Relaxed structures: MnVN2Br2

Biaxial strain was applied to MnVN2Br2 in the (0001) plane. Positive strain is tensile. Indices refer to the conventional cell of the ordered crystal (P-6m2). The atoms and the rest of the lattice relaxed, so that the only stress is the imposed one.

MnVN2Br2 (P-6m2), -0.75% biaxial strain in the (0001) plane, spin-polarized, relaxed in rev-vdW-DF2 (VASP):
{"group": "P-6m2", "cell": {"a": 3.29, "c": 10.884}, "sites": [["Br", "2g", 0, 0, 0.163], ["Mn", "1c", "1/3", "2/3", 0], ["N", "2h", "1/3", "2/3", 0.4327], ["V", "1b", 0, 0, 0.5]]}

MnVN2Br2 (P-6m2), +0.75% biaxial strain in the (0001) plane, spin-polarized, relaxed in rev-vdW-DF2 (VASP):
{"group": "P-6m2", "cell": {"a": 3.34, "c": 10.786}, "sites": [["Br", "2g", 0, 0, 0.1631], ["Mn", "1c", "1/3", "2/3", 0], ["N", "2h", "1/3", "2/3", 0.433], ["V", "1b", 0, 0, 0.5]]}

MnVN2Br2 (P-6m2), +1.5% biaxial strain in the (0001) plane, spin-polarized, relaxed in rev-vdW-DF2 (VASP):
{"group": "P-6m2", "cell": {"a": 3.365, "c": 10.709}, "sites": [["Br", "2g", 0, 0, 0.1635], ["Mn", "1c", "1/3", "2/3", 0], ["N", "2h", "1/3", "2/3", 0.4331], ["V", "1b", 0, 0, 0.5]]}

MnVN2Br2 (P-6m2), +1.5% biaxial strain in the (0001) plane, other dimensions held, spin-polarized, relaxed in rev-vdW-DF2 (VASP):
{"group": "P-6m2", "cell": {"a": 3.365, "c": 10.848}, "sites": [["Br", "2g", 0, 0, 0.1617], ["Mn", "1c", "1/3", "2/3", 0], ["N", "2h", "1/3", "2/3", 0.4337], ["V", "1b", 0, 0, 0.5]]}
